Relaxed structures: CuInP2Se6

Sheets with different numbers of (0001) layers were taken from layered CuInP2Se6, stacked as in the bulk. Indices refer to the conventional cell of the ordered crystal (P-31c). Each sheet stands free in vacuum, and its atoms and in-plane lattice relaxed.

CuInP2Se6 (P-31c), relaxed in PBE+D3(BJ) (GPAW):
{"group": "P-31c", "cell": {"a": 6.356, "c": 12.974}, "sites": [["Cu", "2d", "1/3", "2/3", 0.75], ["In", "2a", 0, 0, 0.25], ["P", "4f", "1/3", "2/3", 0.1631], ["Se", "12i", 0.0106, 0.3497, 0.8819]]}

A sheet of CuInP2Se6 (P-31c), 1 layer, unstable to distortion according to a learned potential, relaxed in PBE+D3(BJ) (GPAW):
10
Lattice="6.3596 0 0 -3.1798 5.5075 0 0 0 16.4221" pbc="T T F"
Se 2.193 0.058 6.497
Se 5.213 1.87 6.497
Se 2.134 3.58 6.497
P 0 3.672 7.082
In 0 0 8.211
Cu 3.18 1.836 8.211
P 0 3.672 9.34
Se 4.167 0.058 9.925
Se 1.146 1.87 9.925
Se 4.226 3.58 9.925

A sheet of CuInP2Se6 (P-31c), 2 layers, relaxed in PBE+D3(BJ) (GPAW):
20
Lattice="6.4085 0 0 -3.2043 5.5499 0 0 0 22.9088" pbc="T T F"
Se 2.304 0.078 6.408
Se 5.189 1.956 6.408
Se 2.12 3.516 6.408
P 0 3.7 6.97
In 0 0 7.863
P 0 3.7 9.227
Cu 3.204 1.85 9.454
Se 0.899 1.773 9.914
Se -2.118 3.885 9.914
Se 1.219 5.442 9.914
Se 1.985 0.108 12.994
Se 5.322 1.665 12.994
Se 2.305 3.777 12.994
Cu 0 3.7 13.455
P 3.204 1.85 13.682
In 0 0 15.046
P 3.204 1.85 15.938
Se 1.085 2.034 16.501
Se -1.985 3.594 16.501
Se 0.9 5.472 16.501
